Relaxed structures: Sc4RhCo2Zn

In Sc4RhCo2Zn, one Rh atom in 4 was replaced by Ni, Ir or Pt. All runs used one cell of 32 atoms, in which the atoms and the lattice relaxed.

Sc4RhCo2Zn (R-3m), spin-polarized, relaxed in PBEsol:
{"group": "R-3m", "cell": {"a": 4.457, "c": 21.996}, "sites": [["Co", "6c", 0, 0, 0.2499], ["Rh", "3a", 0, 0, 0], ["Sc", "6c", 0, 0, 0.1228], ["Sc", "6c", 0, 0, 0.3737], ["Zn", "3b", 0, 0, 0.5]]}

Ni substituting for Rh in Sc4RhCo2Zn (R-3m), 1 in 4, spin-polarized, relaxed in r2SCAN:
{"group": "R-3m", "cell": {"a": 9.069, "c": 22.33}, "sites": [["Co", "6c", 0, 0, 0.2492], ["Co", "18h", 0.0001, 0.5001, 0.7505], ["Ni", "3a", 0, 0, 0], ["Rh", "9e", 0, 0.5, 0], ["Sc", "6c", 0, 0, 0.1218], ["Sc", "6c", 0, 0, 0.3729], ["Sc", "18h", 0.0001, 0.5, 0.1223], ["Sc", "18h", 0.0008, 0.5004, 0.627], ["Zn", "3b", 0, 0, 0.5], ["Zn", "9d", 0, 0.5, 0.5]]}

Ni substituting for Rh in Sc4RhCo2Zn (R-3m), 1 in 4, spin-polarized, relaxed in PBEsol:
{"group": "R-3m", "cell": {"a": 8.906, "c": 21.954}, "sites": [["Co", "6c", 0, 0, 0.2498], ["Co", "18h", 0.0001, 0.5, 0.7501], ["Ni", "3a", 0, 0, 0], ["Rh", "9e", 0, 0.5, 0], ["Sc", "6c", 0, 0, 0.1221], ["Sc", "6c", 0, 0, 0.3733], ["Sc", "18h", 0.0008, 0.5004, 0.8773], ["Sc", "18h", 0.0024, 0.5012, 0.6266], ["Zn", "3b", 0, 0, 0.5], ["Zn", "9d", 0, 0.5, 0.5]]}

Ir substituting for Rh in Sc4RhCo2Zn (R-3m), 1 in 4, spin-polarized, relaxed in r2SCAN:
{"group": "R-3m", "cell": {"a": 9.081, "c": 22.384}, "sites": [["Co", "6c", 0, 0, 0.2493], ["Co", "18h", 0, 0.5, 0.7506], ["Ir", "3a", 0, 0, 0], ["Rh", "9e", 0, 0.5, 0], ["Sc", "6c", 0, 0, 0.1221], ["Sc", "6c", 0, 0, 0.3729], ["Sc", "18h", 0, 0.5, 0.1221], ["Sc", "18h", 0.0007, 0.5003, 0.627], ["Zn", "3b", 0, 0, 0.5], ["Zn", "9d", 0, 0.5, 0.5]]}

Ir substituting for Rh in Sc4RhCo2Zn (R-3m), 1 in 4, spin-polarized, relaxed in PBEsol:
{"group": "R-3m", "cell": {"a": 8.916, "c": 22.005}, "sites": [["Co", "6c", 0, 0, 0.2497], ["Co", "18h", 0.0002, 0.5001, 0.75], ["Ir", "3a", 0, 0, 0], ["Rh", "9e", 0, 0.5, 0], ["Sc", "6c", 0, 0, 0.1228], ["Sc", "6c", 0, 0, 0.3737], ["Sc", "18h", 0.0001, 0.5001, 0.6263], ["Sc", "18h", 0.0003, 0.5001, 0.1227], ["Zn", "3b", 0, 0, 0.5], ["Zn", "9d", 0, 0.5, 0.5]]}

Pt substituting for Rh in Sc4RhCo2Zn (R-3m), 1 in 4, spin-polarized, relaxed in r2SCAN:
{"group": "R-3m", "cell": {"a": 9.091, "c": 22.408}, "sites": [["Co", "6c", 0, 0, 0.2494], ["Co", "18h", 0, 0.5, 0.7507], ["Pt", "3a", 0, 0, 0], ["Rh", "9e", 0, 0.5, 0], ["Sc", "6c", 0, 0, 0.1235], ["Sc", "6c", 0, 0, 0.3734], ["Sc", "18h", 0.0004, 0.5002, 0.1223], ["Sc", "18h", 0.0029, 0.5015, 0.3734], ["Zn", "3b", 0, 0, 0.5], ["Zn", "9d", 0, 0.5, 0.5]]}

Pt substituting for Rh in Sc4RhCo2Zn (R-3m), 1 in 4, spin-polarized, relaxed in PBEsol:
{"group": "R-3m", "cell": {"a": 8.93, "c": 22.033}, "sites": [["Co", "6c", 0, 0, 0.2499], ["Co", "18h", 0, 0.5, 0.75], ["Pt", "3a", 0, 0, 0], ["Rh", "9e", 0, 0.5, 0], ["Sc", "6c", 0, 0, 0.1241], ["Sc", "6c", 0, 0, 0.3739], ["Sc", "18h", 0.0006, 0.5003, 0.1229], ["Sc", "18h", 0.0028, 0.5014, 0.374], ["Zn", "3b", 0, 0, 0.5], ["Zn", "9d", 0, 0.5, 0.5]]}
